Relaxed structures: Cs2TeI6

A uniaxial stress strained Cs2TeI6 along [111]. Positive strain is tensile. The atoms and the rest of the lattice relaxed, so that the only stress is the imposed one.

Cs2TeI6 (Fm-3m), -1% uniaxial strain along [111], relaxed in PBEsol (VASP):
{"group": "R-3m", "cell": {"a": 8.228, "c": 19.905}, "sites": [["Cs", "6c", 0, 0, 0.2505], ["I", "18h", 0.0032, 0.5016, 0.2486], ["Te", "3a", 0, 0, 0]]}

Cs2TeI6 (Fm-3m), -1% uniaxial strain along [111], relaxed in LDA (GPAW):
{"group": "R-3m", "cell": {"a": 8.045, "c": 19.458}, "sites": [["Cs", "6c", 0, 0, 0.2504], ["I", "18h", 0.0082, 0.5041, 0.2475], ["Te", "3a", 0, 0, 0]]}

Cs2TeI6 (Fm-3m), +1% uniaxial strain along [111], relaxed in PBEsol (VASP):
{"group": "R-3m", "cell": {"a": 8.191, "c": 20.307}, "sites": [["Cs", "6c", 0, 0, 0.2496], ["I", "18h", 0.0038, 0.5019, 0.2496], ["Te", "3a", 0, 0, 0]]}

Cs2TeI6 (Fm-3m), +1% uniaxial strain along [111], relaxed in LDA (GPAW):
{"group": "R-3m", "cell": {"a": 8.005, "c": 19.851}, "sites": [["Cs", "6c", 0, 0, 0.2496], ["I", "18h", 0.0086, 0.5043, 0.2483], ["Te", "3a", 0, 0, 0]]}

Cs2TeI6 (Fm-3m), +2% uniaxial strain along [111], relaxed in PBEsol (VASP):
{"group": "R-3m", "cell": {"a": 8.176, "c": 20.509}, "sites": [["Cs", "6c", 0, 0, 0.2492], ["I", "18h", 0.0041, 0.502, 0.2502], ["Te", "3a", 0, 0, 0]]}

Cs2TeI6 (Fm-3m), +2% uniaxial strain along [111], relaxed in LDA (GPAW):
{"group": "R-3m", "cell": {"a": 7.988, "c": 20.047}, "sites": [["Cs", "6c", 0, 0, 0.2492], ["I", "18h", 0.0087, 0.5044, 0.2487], ["Te", "3a", 0, 0, 0]]}

Cs2TeI6 (Fm-3m), +2% uniaxial strain along [111], other dimensions held, relaxed in PBEsol (VASP):
{"group": "R-3m", "cell": {"a": 8.208, "c": 20.509}, "sites": [["Cs", "6c", 0, 0, 0.2493], ["I", "18h", 0.0032, 0.5016, 0.2502], ["Te", "3a", 0, 0, 0]]}

Cs2TeI6 (Fm-3m), +2% uniaxial strain along [111], other dimensions held, relaxed in LDA (GPAW):
{"group": "R-3m", "cell": {"a": 8.024, "c": 20.047}, "sites": [["Cs", "6c", 0, 0, 0.2493], ["I", "18h", 0.0079, 0.5039, 0.2488], ["Te", "3a", 0, 0, 0]]}
